Relaxed structures: Y6CoBr10

Films of Y6CoBr10 were cut with (001) or (010) faces. Each has the bulk's composition, and bare surfaces. The in-plane lattice was held at the bulk's, and all atoms relaxed.

Y6CoBr10 (P-1), spin-polarized, relaxed in HSE06:
{"group": "P-1", "cell": {"a": 7.316, "b": 9.002, "c": 9.195, "alpha": 107.6, "beta": 96.65, "gamma": 104.51}, "sites": [["Br", "2i", 0.089, 0.3755, 0.8278], ["Br", "2i", 0.2257, 0.7478, 0.6587], ["Br", "2i", 0.2469, 0.083, 0.4579], ["Br", "2i", 0.336, 0.4491, 0.2728], ["Br", "2i", 0.4535, 0.8177, 0.0862], ["Co", "1a", 0, 0, 0], ["Y", "2i", 0.0367, 0.7169, 0.9157], ["Y", "2i", 0.1253, 0.0492, 0.7547], ["Y", "2i", 0.3547, 0.131, 0.1753]]}

Y6CoBr10 (P-1), spin-polarized, relaxed in r2SCAN:
{"group": "P-1", "cell": {"a": 7.281, "b": 8.966, "c": 9.135, "alpha": 108.04, "beta": 97.08, "gamma": 105.22}, "sites": [["Br", "2i", 0.0886, 0.3741, 0.8245], ["Br", "2i", 0.2141, 0.7403, 0.6513], ["Br", "2i", 0.2562, 0.0875, 0.4618], ["Br", "2i", 0.3496, 0.4579, 0.2751], ["Br", "2i", 0.4516, 0.8167, 0.0871], ["Co", "1a", 0, 0, 0], ["Y", "2i", 0.0323, 0.7146, 0.9141], ["Y", "2i", 0.1234, 0.0469, 0.7535], ["Y", "2i", 0.3594, 0.1346, 0.1776]]}

The (001) surface of Y6CoBr10 (P-1), 8.4 Å film, spin-polarized, relaxed in HSE06:
17
Lattice="7.3172 0.0464 0 -2.3091 8.7014 0 0 0 20.7085" pbc="T T F"
Br 2.224 2.426 6.559
Br 5.867 4.351 7.382
Br 2.272 6.311 7.922
Y 0.142 2.103 8.421
Y 3.231 3.808 8.787
Br -1.212 8.126 8.936
Y 0.104 5.524 9.537
Br 4.843 1.405 9.651
Co 1.144 3.236 10.354
Br 4.762 5.113 11.058
Y 2.184 0.947 11.171
Br 1.191 7.047 11.772
Y 6.374 2.709 11.922
Y 2.145 4.368 12.288
Br 0.015 0.161 12.787
Br 3.738 2.166 13.327
Br 0.064 4.045 14.15

The (001) surface of Y6CoBr10 (P-1), 8.4 Å film, spin-polarized, relaxed in PBEsol:
17
Lattice="7.1629 -0.0003 0 -2.3147 8.5426 0 0 0 20.7085" pbc="T T F"
Br 2.19 2.378 6.594
Br 5.739 4.264 7.392
Br 2.246 6.242 8.003
Y 0.106 2.064 8.419
Y 3.173 3.738 8.811
Br -1.263 7.958 8.917
Br 4.701 1.323 9.642
Y 0.074 5.438 9.566
Co 1.1 3.164 10.354
Y 2.125 0.89 11.143
Br 4.662 5.005 11.066
Br 1.148 6.912 11.791
Y 6.189 2.59 11.898
Y 2.094 4.264 12.29
Br 7.116 0.086 12.706
Br 3.623 2.064 13.317
Br 0.01 3.95 14.115

The (001) surface of Y6CoBr10 (P-1), 8.4 Å film, spin-polarized, relaxed in r2SCAN:
17
Lattice="7.2818 0.0007 0 -2.3519 8.6496 0 0 0 20.7085" pbc="T T F"
Br 2.21 2.414 6.554
Br 5.834 4.305 7.37
Br 2.271 6.304 7.957
Y 0.119 2.087 8.417
Y 3.207 3.78 8.793
Br -1.275 8.059 8.913
Y 0.084 5.494 9.549
Br 4.785 1.345 9.639
Co 1.118 3.204 10.354
Br 4.734 5.064 11.069
Y 2.153 0.914 11.16
Br 1.16 6.998 11.796
Y 6.311 2.629 11.916
Y 2.117 4.321 12.292
Br 7.248 0.105 12.751
Br 3.684 2.104 13.339
Br 0.027 3.994 14.154

The (010) surface of Y6CoBr10 (P-1), 8.0 Å film, spin-polarized, relaxed in HSE06:
17
Lattice="9.1963 0.031 0 -0.8703 7.2653 0 0 0 20.3434" pbc="T T F"
Br 3.801 3.94 6.457
Br 0.142 2.355 7.184
Y 2.791 1.748 7.915
Br 5.404 0.435 8.073
Br 1.024 6.237 8.676
Y 3.732 4.961 9.058
Br 6.561 4.339 9.448
Y 0.275 3.491 9.755
Co 2.789 2.736 10.172
Y 5.304 1.981 10.589
Br 8.214 1.164 10.895
Y 1.847 0.511 11.285
Br 3.684 6.5 11.668
Br 0.175 5.037 12.27
Y 2.787 3.724 12.428
Br 5.437 3.117 13.16
Br 1.778 1.532 13.886

The (010) surface of Y6CoBr10 (P-1), 8.0 Å film, spin-polarized, relaxed in PBEsol:
17
Lattice="8.9968 0.0003 0 -0.8751 7.1093 0 0 0 20.3434" pbc="T T F"
Br 3.69 3.876 6.486
Br 0.079 2.269 7.233
Y 2.721 1.689 7.931
Br 5.325 0.443 8.068
Br 0.953 6.083 8.691
Y 3.63 4.876 9.066
Br 6.415 4.292 9.455
Y 0.23 3.403 9.775
Co 2.72 2.667 10.172
Y 5.21 1.931 10.568
Br 8.021 1.043 10.888
Y 1.809 0.458 11.277
Br 3.612 6.36 11.653
Br 0.115 4.89 12.276
Y 2.719 3.645 12.413
Br 5.361 3.065 13.111
Br 1.75 1.458 13.858

The (010) surface of Y6CoBr10 (P-1), 8.0 Å film, spin-polarized, relaxed in r2SCAN:
17
Lattice="9.1373 -0.0062 0 -0.894 7.2267 0 0 0 20.3434" pbc="T T F"
Br 3.752 3.927 6.453
Br 0.097 2.315 7.196
Y 2.761 1.724 7.919
Br 5.391 0.443 8.058
Br 0.974 6.184 8.672
Y 3.691 4.932 9.058
Br 6.512 4.336 9.444
Y 0.249 3.456 9.764
Co 2.76 2.709 10.172
Y 5.272 1.961 10.58
Br 8.146 1.075 10.899
Y 1.83 0.486 11.285
Br 3.653 6.461 11.671
Br 0.13 4.974 12.285
Y 2.76 3.694 12.425
Br 5.424 3.102 13.148
Br 1.769 1.49 13.89
